Monoclinic Ni4GeSi3 from first principles

This crystal was derived from Co4GeSi3 (P21; itself made from CoSi by substitution) by replacing Co by Ni.

Structure relaxed by PBE in a DFT program. Relaxed separately: the machine-learned potential SevenNet-l3i5 and r2SCAN.

Computing times, on virtual CPUs of a shared Intel Xeon (Granite Rapids) server
Method | k-points | One run
PBE | 5×7×5 | 3.4 min on 2 CPUs
r2SCAN | 5×7×5 | 2 min on 2 CPUs
SevenNet-l3i5 | n/a | 1.5 s on 1 CPU
One run is the wall time to compute the 16-atom cell from scratch, at fixed geometry with those k-points, plus any analysis of its bands, orbitals and charges, which differs between methods.

The density of states is a broadened average over interpolated bands, and can be 20% or more from the value at the Fermi level itself. The properties listed below are for a state with no moment on Ni.

The crystal is monoclinic, P21 (No. 4), with a = 6.447 Å, b = 4.559 Å, c = 6.517 Å, β = 90.4°. Its sites are Si 2a (0.780, 0.341, 0.125), 2a (0.283, 0.351, 0.630), 2a (0.379, 0.151, 0.221); Ni 2a (0.617, 0.367, 0.468), 2a (0.023, 0.145, 0.370), 2a (0.131, 0.347, 0.978), 2a (0.485, 0.645, 0.117); Ge 2a (0.130, 0.653, 0.282).

At 0 K, SevenNet-l3i5 finds no imaginary vibration in a supercell of 32 atoms.

Method | Formation energy (eV/atom) | Volume per atom (Å³) | Bulk modulus (GPa) | Density of states within 0.4 eV of E_F (states/eV per atom)
PBE | −0.325 | 11.97 | n/a | 0.41
SevenNet-l3i5 | −0.368 | 11.88 | 169 | n/a
r2SCAN | −0.278 | 11.53 | n/a | 0.35

It has no band gap in PBE. The tight-binding model GFN1-xTB has no result, as it relaxes the crystal to another structure.